Zr2VIr3Si3 (Amm2)

This crystal was modelled from Zr2VRu3Si3 (Amm2; itself made from ZrRuSi by substitution) by replacing Ru by Ir.

The geometry is from PBE (VASP, 500 eV cutoff) under symmetry constraints. Values from the machine-learned potential PET-OMat-S follow a separate relaxation.

Computing times, on virtual CPUs of a shared server
Method | k-points | One run
PBE (VASP) | 8×5×5 | 2.8 min on 4 CPUs
revTPSS (VASP) | 8×5×5 | 13 min on 8 CPUs
PET-OMat-S | n/a | under 1 s on 1 CPU
One run is the wall time to compute the 9-atom cell from scratch, at fixed geometry with those k-points, plus any analysis of its bands, orbitals and charges, which differs between methods.

The density of states is a broadened average over interpolated bands, and can be 20% or more from the value at the Fermi level itself. The spins were started parallel, and another order may lie lower.

The crystal is orthorhombic, Amm2 (No. 38), with a = 3.927 Å, b = 10.890 Å, c = 6.519 Å. Its sites are Si 2b (1/2, 0, 0.029), 4d (0, 0.1564, 0.491); V 2b (1/2, 0, 0.424); Zr 4e (1/2, 0.2921, 0.283); Ir 2a (0, 0, 0.754), 4d (0, 0.1269, 0.122).

Property | PBE | PET-OMat-S
Formation energy (eV/atom) | −0.940 | −0.927
Spin moment per atom (μB) | 0.16 | n/a
Volume per atom (Å³) | 15.49 | 15.47
Bulk modulus (GPa) | n/a | 198
Density of states at E_F (states/eV per atom) | 0.55 | n/a

It has no band gap in PBE, and the states at the Fermi level are mainly Ir d and V d.

At 0 K, PET-OMat-S finds no imaginary vibration in a supercell of 72 atoms.